Relaxed structures: LuNi2Si2

Biaxial strain was applied to LuNi2Si2 in the (001) plane. Positive strain is tensile. The atoms and the rest of the lattice relaxed, so that the only stress is the imposed one.

LuNi2Si2 (I4/mmm), relaxed in optB88-vdW (CP2K):
{"group": "I4/mmm", "cell": {"a": 3.922, "c": 9.465}, "sites": [["Lu", "2a", 0, 0, 0], ["Ni", "4d", 0, 0.5, 0.25], ["Si", "4e", 0, 0, 0.3754]]}

LuNi2Si2 (I4/mmm), -1% biaxial strain in the (001) plane, relaxed in r2SCAN (VASP):
{"group": "I4/mmm", "cell": {"a": 3.851, "c": 9.527}, "sites": [["Lu", "2a", 0, 0, 0], ["Ni", "4d", 0, 0.5, 0.25], ["Si", "4e", 0, 0, 0.3757]]}

LuNi2Si2 (I4/mmm), -1% biaxial strain in the (001) plane, relaxed in PBEsol (VASP):
{"group": "I4/mmm", "cell": {"a": 3.831, "c": 9.516}, "sites": [["Lu", "2a", 0, 0, 0], ["Ni", "4d", 0, 0.5, 0.25], ["Si", "4e", 0, 0, 0.3763]]}

LuNi2Si2 (I4/mmm), -2% biaxial strain in the (001) plane, relaxed in r2SCAN (VASP):
{"group": "I4/mmm", "cell": {"a": 3.812, "c": 9.622}, "sites": [["Lu", "2a", 0, 0, 0], ["Ni", "4d", 0, 0.5, 0.25], ["Si", "4e", 0, 0, 0.3771]]}

LuNi2Si2 (I4/mmm), -2% biaxial strain in the (001) plane, relaxed in PBEsol (VASP):
{"group": "I4/mmm", "cell": {"a": 3.792, "c": 9.618}, "sites": [["Lu", "2a", 0, 0, 0], ["Ni", "4d", 0, 0.5, 0.25], ["Si", "4e", 0, 0, 0.3778]]}

LuNi2Si2 (I4/mmm), -3% biaxial strain in the (001) plane, relaxed in r2SCAN (VASP):
{"group": "I4/mmm", "cell": {"a": 3.773, "c": 9.722}, "sites": [["Lu", "2a", 0, 0, 0], ["Ni", "4d", 0, 0.5, 0.25], ["Si", "4e", 0, 0, 0.3784]]}

LuNi2Si2 (I4/mmm), -3% biaxial strain in the (001) plane, relaxed in PBEsol (VASP):
{"group": "I4/mmm", "cell": {"a": 3.754, "c": 9.717}, "sites": [["Lu", "2a", 0, 0, 0], ["Ni", "4d", 0, 0.5, 0.25], ["Si", "4e", 0, 0, 0.379]]}

LuNi2Si2 (I4/mmm), -3% biaxial strain in the (001) plane, relaxed in optB88-vdW (CP2K):
{"group": "I4/mmm", "cell": {"a": 3.805, "c": 9.755}, "sites": [["Lu", "2a", 0, 0, 0], ["Ni", "4d", 0, 0.5, 0.25], ["Si", "4e", 0, 0, 0.3794]]}

LuNi2Si2 (I4/mmm), -3% biaxial strain in the (001) plane, other dimensions held, relaxed in r2SCAN (VASP):
{"group": "I4/mmm", "cell": {"a": 3.773, "c": 9.441}, "sites": [["Lu", "2a", 0, 0, 0], ["Ni", "4d", 0, 0.5, 0.25], ["Si", "4e", 0, 0, 0.3774]]}

LuNi2Si2 (I4/mmm), -3% biaxial strain in the (001) plane, other dimensions held, relaxed in PBEsol (VASP):
{"group": "I4/mmm", "cell": {"a": 3.754, "c": 9.424}, "sites": [["Lu", "2a", 0, 0, 0], ["Ni", "4d", 0, 0.5, 0.25], ["Si", "4e", 0, 0, 0.3779]]}
